LaYCu2Ge2 (P-3m1)

This crystal was modelled from LaYCu2Si2 (P-3m1) by replacing Si by Ge.

We optimised the atoms and lattice with plane-wave r2SCAN in our DFT code, keeping the symmetry. For comparison we relaxed it with the hybrid HSE06 (our DFT code).

Computing times, on virtual CPUs of a shared Intel Xeon server
Method | k-points | One run
r2SCAN (our DFT code) | 11×11×5 | 95 s on 1 CPU
r2SCAN+D3(BJ)+SOC (our DFT code) | 11×11×5 | 2 min on 2 CPUs
HSE06 (our DFT code) | 9×9×4 | 55 s on 6 CPUs
One run is the wall time to compute the 6-atom cell from scratch, at fixed geometry with those k-points, plus any analysis of its bands, orbitals and charges, which differs between methods.

The plasma energy is the unscreened one, from the bands' slopes on the Fermi surface, which was sampled on a fine grid of its own, and not on the k-mesh. It is not the plasmon's energy, which is shifted by transitions between bands. Among metals that have been measured, Drude fits to optical data mostly come within 10% of such values for simple and noble metals. They are up to about 40% lower for transition metals and their compounds, and lower still for strongly correlated ones. The mean over directions is a root mean square, and can be far from the value in any one direction: here the values in the basal plane and along c differ by a factor of up to 1.7. The product ρλ of resistivity and mean free path follows from the Fermi surface alone, which was sampled on a fine grid of its own, and not on the k-mesh. It assumes one mean free path λ for all electrons, and gives neither ρ nor λ by itself. The smaller it is, the less resistivity a thin film's or wire's surfaces add. As a guide to real films it is rough: among metals that have been measured, fits to resistivity against thickness match it for some, and are larger for most, at times tenfold. The mean over directions is a harmonic one, and can be far from the value in any one direction: here the values in the basal plane and along c differ by a factor of up to 2.0. HSE06 tends to make a metal's bands too wide and its moments too large, so a GGA is often nearer to measurement.

The crystal is trigonal (P-3m1). Its primitive cell in extended XYZ format, in Å:
6
Lattice="4.2442 0 0 -2.1221 3.6756 0 0 0 7.8834" pbc="T T T"
Ge 0 2.45 5.807
Ge 2.122 1.225 2.077
Cu 0 2.45 2.159
Cu 2.122 1.225 5.725
Y 0 0 3.942
La 0 0 0

Property | r2SCAN | HSE06
Formation energy (eV/atom) | −0.768 | −0.791
Volume per atom (Å³) | 20.50 | 20.61
Drude plasma energy (mean over directions), in eV | 2.33 | n/a
Resistivity times mean free path, ρλ (mean over directions), in 10⁻¹⁶ Ω m² | 40.9 | n/a

It has no band gap in r2SCAN. It has none in HSE06 either. VdW-DF2 in the program VASP disagrees on the volume per atom, giving 22.38 Å³.

At 0 K, PBEsol in our DFT code finds an imaginary vibration in a supercell of 192 atoms, which may only come from too few k-points.